Relaxed structures: La3InN

Biaxial strain was applied to La3InN in the (001) plane. Positive strain is tensile. The atoms and the rest of the lattice relaxed, so that the only stress is the imposed one.

La3InN (Pm-3m), -1.2% biaxial strain in the (001) plane, relaxed in PBEsol (VASP):
{"group": "P4/mmm", "cell": {"a": 5.003, "c": 5.095}, "sites": [["In", "1a", 0, 0, 0], ["La", "1c", 0.5, 0.5, 0], ["La", "2e", 0, 0.5, 0.5], ["N", "1d", 0.5, 0.5, 0.5]]}

La3InN (Pm-3m), +1.2% biaxial strain in the (001) plane, relaxed in PBEsol (VASP):
{"group": "P4/mmm", "cell": {"a": 5.124, "c": 5.033}, "sites": [["In", "1a", 0, 0, 0], ["La", "1c", 0.5, 0.5, 0], ["La", "2e", 0, 0.5, 0.5], ["N", "1d", 0.5, 0.5, 0.5]]}

La3InN (Pm-3m), +2.4% biaxial strain in the (001) plane, relaxed in PBEsol (VASP):
{"group": "P4/mmm", "cell": {"a": 5.185, "c": 5.005}, "sites": [["In", "1a", 0, 0, 0], ["La", "1c", 0.5, 0.5, 0], ["La", "2e", 0, 0.5, 0.5], ["N", "1d", 0.5, 0.5, 0.5]]}

La3InN (Pm-3m), +2.4% biaxial strain in the (001) plane, other dimensions held, relaxed in PBEsol (VASP):
{"group": "P4/mmm", "cell": {"a": 5.185, "c": 5.064}, "sites": [["In", "1a", 0, 0, 0], ["La", "1c", 0.5, 0.5, 0], ["La", "2e", 0, 0.5, 0.5], ["N", "1d", 0.5, 0.5, 0.5]]}
